Relaxed structures: La2Si2O7

In La2Si2O7, every La atom was replaced by Sc, Y or In. Each began in the structure of La2Si2O7, and the atoms and the lattice relaxed within its symmetry.

La2Si2O7 (C2/m), relaxed in HSE06 (our DFT code):
{"group": "C2/m", "cell": {"a": 7.24, "b": 9.495, "c": 4.787, "beta": 100.95}, "sites": [["La", "4g", 0, 0.3042, 0], ["O", "2c", 0, 0, 0.5], ["O", "4i", 0.1347, 0.5, 0.2883], ["O", "8j", 0.2331, 0.1414, 0.2326], ["Si", "4i", 0.2113, 0, 0.4174]]}

Sc2Si2O7 (C2/m), relaxed in HSE06 (our DFT code):
{"group": "C2/m", "cell": {"a": 6.494, "b": 8.513, "c": 4.688, "beta": 102.81}, "sites": [["O", "2c", 0, 0, 0.5], ["O", "4i", 0.1057, 0.5, 0.2801], ["O", "8j", 0.2352, 0.1572, 0.212], ["Sc", "4g", 0, 0.3102, 0], ["Si", "4i", 0.2241, 0, 0.407]]}

Sc2Si2O7 (C2/m), relaxed in MS1 (VASP):
{"group": "C2/m", "cell": {"a": 6.541, "b": 8.585, "c": 4.709, "beta": 102.6}, "sites": [["O", "2c", 0, 0, 0.5], ["O", "4i", 0.1075, 0.5, 0.2808], ["O", "8j", 0.2354, 0.1565, 0.2129], ["Sc", "4g", 0, 0.3104, 0], ["Si", "4i", 0.2233, 0, 0.4075]]}

Y2Si2O7 (C2/m), relaxed in HSE06 (our DFT code):
{"group": "C2/m", "cell": {"a": 6.863, "b": 8.998, "c": 4.737, "beta": 101.9}, "sites": [["O", "2c", 0, 0, 0.5], ["O", "4i", 0.1199, 0.5, 0.2867], ["O", "8j", 0.2347, 0.1487, 0.2211], ["Si", "4i", 0.2176, 0, 0.4115], ["Y", "4g", 0, 0.3074, 0]]}

Y2Si2O7 (C2/m), relaxed in MS1 (VASP):
{"group": "C2/m", "cell": {"a": 6.889, "b": 9.03, "c": 4.755, "beta": 101.94}, "sites": [["O", "2c", 0, 0, 0.5], ["O", "4i", 0.12, 0.5, 0.2871], ["O", "8j", 0.2343, 0.1487, 0.2211], ["Si", "4i", 0.2172, 0, 0.4116], ["Y", "4g", 0, 0.3073, 0]]}

In2Si2O7 (C2/m), relaxed in HSE06 (our DFT code):
{"group": "C2/m", "cell": {"a": 6.635, "b": 8.642, "c": 4.715, "beta": 102.94}, "sites": [["In", "4g", 0, 0.3084, 0], ["O", "2c", 0, 0, 0.5], ["O", "4i", 0.11, 0.5, 0.2837], ["O", "8j", 0.2338, 0.1554, 0.2171], ["Si", "4i", 0.2199, 0, 0.4089]]}

In2Si2O7 (C2/m), relaxed in MS1 (VASP):
{"group": "C2/m", "cell": {"a": 6.663, "b": 8.69, "c": 4.73, "beta": 102.73}, "sites": [["In", "4g", 0, 0.3086, 0], ["O", "2c", 0, 0, 0.5], ["O", "4i", 0.1107, 0.5, 0.284], ["O", "8j", 0.2343, 0.1552, 0.218], ["Si", "4i", 0.2196, 0, 0.4095]]}

Y2Si2O7 (C2/m), held on the lattice of La2Si2O7, relaxed in HSE06 (our DFT code):
{"group": "C2/m", "cell": {"a": 7.239, "b": 9.496, "c": 4.787, "beta": 100.96}, "sites": [["O", "2c", 0, 0, 0.5], ["O", "4i", 0.1293, 0.5, 0.2928], ["O", "8j", 0.2288, 0.1437, 0.2172], ["Si", "4i", 0.2101, 0, 0.4078], ["Y", "4g", 0, 0.3131, 0]]}

Y2Si2O7 (C2/m), held on the lattice of La2Si2O7, relaxed in PBEsol (GPAW):
{"group": "C2/m", "cell": {"a": 7.255, "b": 9.463, "c": 4.781, "beta": 100.88}, "sites": [["O", "2c", 0, 0, 0.5], ["O", "4i", 0.1256, 0.5, 0.2895], ["O", "8j", 0.2305, 0.1458, 0.2143], ["Si", "4i", 0.2123, 0, 0.4074], ["Y", "4g", 0, 0.3125, 0]]}

Y2Si2O7 (C2/m), held on the lattice of La2Si2O7, relaxed in r2SCAN (our DFT code):
{"group": "C2/m", "cell": {"a": 7.269, "b": 9.492, "c": 4.772, "beta": 100.78}, "sites": [["O", "2c", 0, 0, 0.5], ["O", "4i", 0.1295, 0.5, 0.2925], ["O", "8j", 0.229, 0.1439, 0.2172], ["Si", "4i", 0.2102, 0, 0.4085], ["Y", "4g", 0, 0.3122, 0]]}

Y2Si2O7 (C2/m), held on the lattice of La2Si2O7, relaxed in MS1 (VASP):
{"group": "C2/m", "cell": {"a": 7.251, "b": 9.514, "c": 4.797, "beta": 101.03}, "sites": [["O", "2c", 0, 0, 0.5], ["O", "4i", 0.129, 0.5, 0.2929], ["O", "8j", 0.2284, 0.1439, 0.217], ["Si", "4i", 0.2099, 0, 0.4079], ["Y", "4g", 0, 0.3126, 0]]}
